Relaxed structures: ZnInGeAs3

Films of ZnInGeAs3 with (010) faces were cut to different thicknesses. Each has the bulk's composition, and bare surfaces. Indices refer to the conventional cell of the ordered crystal (Cm). The in-plane lattice was held at the bulk's, and all atoms relaxed.

ZnInGeAs3 (Cm), relaxed in r2SCAN+D3(BJ)-ATM:
{"group": "Cm", "cell": {"a": 13.534, "b": 4.083, "c": 5.803, "beta": 115.28}, "sites": [["As", "2a", 0.1671, 0, 0.4026], ["As", "2a", 0.3453, 0.5, 0.1214], ["As", "2a", 0.4934, 0, 0.7716], ["Ge", "2a", 0.3378, 0, 0.3634], ["In", "2a", 0.1678, 0.5, 0.6834], ["Zn", "2a", 0.4999, 0.5, 0.0007]]}

The (010) surface of ZnInGeAs3 (Cm), 4.1 Å film, relaxed in r2SCAN:
12
Lattice="12.2889 0.0035 0 -0.0123 5.8263 0 0 0 15.0457" pbc="T T F"
As 12.148 1.561 6.192
As 8.237 1.752 6.263
As 4.245 1.484 6.36
In 2.018 2.589 7.227
Ge 10.268 2.621 7.183
Zn 6.205 2.637 7.289
Zn 0.055 5.549 7.757
In 8.157 5.504 7.819
Ge 4.117 5.533 7.863
As 10.384 4.399 8.686
As 2.086 4.663 8.782
As 5.998 4.472 8.854

The (010) surface of ZnInGeAs3 (Cm), 4.1 Å film, relaxed in PBEsol:
12
Lattice="12.2396 0 0 -0.0139 5.7975 0 0 0 15.0457" pbc="T T F"
As 12.1 1.548 6.171
As 4.238 1.484 6.337
As 8.191 1.739 6.258
In 2.012 2.569 7.226
Ge 10.225 2.603 7.192
Zn 6.179 2.625 7.304
Zn 0.052 5.524 7.742
In 8.125 5.468 7.82
Ge 4.098 5.502 7.854
As 10.351 4.383 8.708
As 2.065 4.638 8.788
As 5.973 4.447 8.875

The (010) surface of ZnInGeAs3 (Cm), 4.1 Å film, relaxed in r2SCAN+D3(BJ)-ATM:
12
Lattice="12.2473 0.003 0 -0.0125 5.7982 0 0 0 15.0457" pbc="T T F"
As 12.109 1.551 6.174
As 8.205 1.742 6.253
As 4.233 1.473 6.356
In 2.009 2.579 7.223
Ge 10.235 2.609 7.173
Zn 6.185 2.628 7.291
Zn 0.055 5.526 7.755
In 8.127 5.479 7.823
Ge 4.105 5.507 7.873
As 10.35 4.374 8.689
As 2.075 4.639 8.793
As 5.979 4.448 8.871

The (010) surface of ZnInGeAs3 (Cm), 6.1 Å film, relaxed in r2SCAN:
18
Lattice="12.2889 0.0035 0 -0.0123 5.8263 0 0 0 17.0913" pbc="T T F"
As 8.239 1.517 6.21
As 4.24 1.226 6.344
As 12.143 1.342 6.261
In 2.082 2.631 6.82
Zn 6.165 2.642 6.922
Ge 10.228 2.575 6.901
Ge 4.161 0.138 8.546
In 8.21 0.176 8.546
Zn 0.013 0.255 8.546
As 6.073 4.445 8.546
As 10.38 4.395 8.546
As 2.046 4.653 8.546
Zn 6.165 2.642 10.169
Ge 10.228 2.575 10.191
In 2.082 2.631 10.272
As 4.24 1.226 10.747
As 12.143 1.342 10.831
As 8.239 1.517 10.881

The (010) surface of ZnInGeAs3 (Cm), 6.1 Å film, relaxed in PBEsol:
18
Lattice="12.2396 0 0 -0.0139 5.7975 0 0 0 17.0913" pbc="T T F"
As 8.198 1.503 6.206
As 4.224 1.207 6.337
As 12.09 1.311 6.262
In 2.07 2.603 6.839
Zn 6.139 2.617 6.936
Ge 10.185 2.563 6.933
Ge 4.145 0.141 8.546
In 8.18 0.199 8.546
Zn 0.027 0.303 8.546
As 6.057 4.416 8.546
As 10.356 4.411 8.546
As 2.023 4.631 8.546
Zn 6.139 2.617 10.155
Ge 10.185 2.563 10.158
In 2.07 2.603 10.252
As 4.224 1.207 10.755
As 12.09 1.311 10.83
As 8.198 1.503 10.885

The (010) surface of ZnInGeAs3 (Cm), 6.1 Å film, relaxed in r2SCAN+D3(BJ)-ATM:
18
Lattice="12.2473 0.003 0 -0.0125 5.7982 0 0 0 17.0913" pbc="T T F"
As 8.211 1.507 6.208
As 4.226 1.213 6.342
As 12.104 1.33 6.258
In 2.077 2.621 6.818
Zn 6.144 2.629 6.92
Ge 10.196 2.571 6.89
Ge 4.145 0.138 8.546
In 8.178 0.175 8.546
Zn 0.012 0.258 8.546
As 6.05 4.42 8.546
As 10.345 4.378 8.546
As 2.036 4.63 8.546
Zn 6.144 2.629 10.172
Ge 10.196 2.571 10.202
In 2.077 2.621 10.274
As 4.226 1.213 10.749
As 12.104 1.33 10.834
As 8.211 1.507 10.884

The (010) surface of ZnInGeAs3 (Cm), 8.2 Å film, relaxed in r2SCAN:
24
Lattice="12.2889 0.0035 0 -0.0123 5.8263 0 0 0 19.137" pbc="T T F"
As 12.112 1.349 6.233
As 8.268 1.529 6.188
As 4.236 1.219 6.323
In 2.058 2.542 6.936
Zn 6.181 2.562 6.967
Ge 10.239 2.552 7.013
In 8.208 0.082 8.421
Zn 12.284 0.166 8.448
Ge 4.152 5.823 8.402
As 2.043 4.595 8.548
As 6.075 4.355 8.575
As 10.376 4.341 8.652
As 4.237 1.426 10.485
As 12.226 1.444 10.562
As 8.194 1.683 10.589
Ge 10.303 2.911 10.735
In 2.057 2.994 10.716
Zn 6.134 3.077 10.689
Ge 4.088 5.463 12.124
Zn 0.03 5.474 12.17
In 8.196 5.457 12.201
As 10.374 4.134 12.814
As 5.962 4.261 12.904
As 2.118 4.441 12.949

The (010) surface of ZnInGeAs3 (Cm), 8.2 Å film, relaxed in PBEsol:
24
Lattice="12.2396 0 0 -0.0139 5.7975 0 0 0 19.137" pbc="T T F"
As 12.061 1.326 6.229
As 8.231 1.505 6.19
As 4.218 1.212 6.306
In 2.046 2.518 6.964
Zn 6.157 2.531 6.982
Ge 10.195 2.534 7.044
Ge 4.152 -0.001 8.393
In 8.178 0.087 8.433
Zn 12.233 0.187 8.439
As 6.057 4.322 8.579
As 2.019 4.583 8.552
As 10.345 4.334 8.674
As 4.232 1.436 10.463
As 12.184 1.423 10.558
As 8.146 1.684 10.585
Ge 10.264 2.898 10.744
In 2.051 2.986 10.704
Zn 6.106 3.086 10.698
Ge 4.068 5.432 12.093
Zn 0.03 5.43 12.155
In 8.158 5.417 12.173
As 10.331 4.111 12.831
As 5.934 4.224 12.908
As 2.104 4.404 12.947

The (010) surface of ZnInGeAs3 (Cm), 8.2 Å film, relaxed in r2SCAN+D3(BJ)-ATM:
24
Lattice="12.2473 0.003 0 -0.0125 5.7982 0 0 0 19.137" pbc="T T F"
As 12.074 1.338 6.229
As 8.238 1.519 6.187
As 4.224 1.207 6.323
In 2.053 2.53 6.939
Ge 10.206 2.544 7.009
Zn 6.16 2.551 6.973
In 8.176 0.082 8.422
Zn 12.243 0.165 8.444
Ge 4.137 5.797 8.406
As 6.052 4.332 8.584
As 2.035 4.573 8.554
As 10.34 4.323 8.654
As 4.223 1.423 10.483
As 12.182 1.434 10.553
As 8.165 1.675 10.583
Ge 10.267 2.9 10.732
In 2.046 2.979 10.715
Zn 6.113 3.062 10.693
Ge 4.076 5.441 12.128
Zn 0.03 5.449 12.164
In 8.171 5.431 12.198
As 10.341 4.108 12.814
As 5.944 4.236 12.908
As 2.108 4.417 12.95
